Monoclinic Ta2VMoC2 from first principles

Ta2VMoC2 was derived from Ta2VCrC2 (Pm; itself made from Ta2C by substitution) by rearranging the Cr and Ta atoms into a pattern of space group Cm, then replacing Cr by Mo.

The geometry is from r2SCAN (VASP, 520 eV cutoff) under symmetry constraints. Values from PBEsol (GPAW) and the machine-learned potential SevenNet-0 follow a separate relaxation.

Computing times, on virtual CPUs of a shared Intel Xeon server
Method | k-points | One run
r2SCAN (VASP) | 7×7×7 | not given
r2SCAN (GPAW) | 7×7×7 | 13 min on 8 CPUs
PBEsol (GPAW) | 7×7×7 | 5.1 min on 8 CPUs
SevenNet-0 | n/a | under 1 s on 1 CPU
One run is the wall time to compute the 12-atom cell from scratch, at fixed geometry with those k-points, plus any analysis of its bands, orbitals and charges, which differs between methods.

The formation energy's elemental references include diamond-cubic C. The density of states is a broadened average over interpolated bands, and can be 20% or more from the value at the Fermi level itself.

The crystal is monoclinic (Cm). Its primitive cell in extended XYZ format, in Å:
12
Lattice="-4.7688 -3.0537 0.0003 4.7688 -3.0537 -0.0003 -0.0013 -3.0537 5.2774" pbc="T T T"
C 0.051 -4.581 0.028
C 0.065 -1.527 0.026
C 0.017 -6.105 2.608
C 0.017 -3.056 2.608
V -3.615 -3.059 0.889
V 1.154 -3.049 0.889
Mo 3.561 -4.581 1.744
Mo 1.209 -4.581 3.515
Ta -1.225 -4.581 1.748
Ta -3.56 -4.581 3.51
Ta 3.545 -6.11 4.41
Ta -1.224 -6.105 4.411

At 0 K, SevenNet-0 finds no imaginary vibration at the zone centre.

Property | r2SCAN | PBEsol | SevenNet-0
Formation energy (eV/atom) | −0.506 | −0.460 | −0.438
Volume per atom (Å³) | 12.81 | 12.62 | 13.08
Bulk modulus (GPa) | n/a | n/a | 201
Density of states within 0.4 eV of E_F (states/eV per atom) | 0.45 | 0.47 | n/a

It has no band gap in r2SCAN, and the states at the Fermi level are mainly V d, Mo d and Ta d.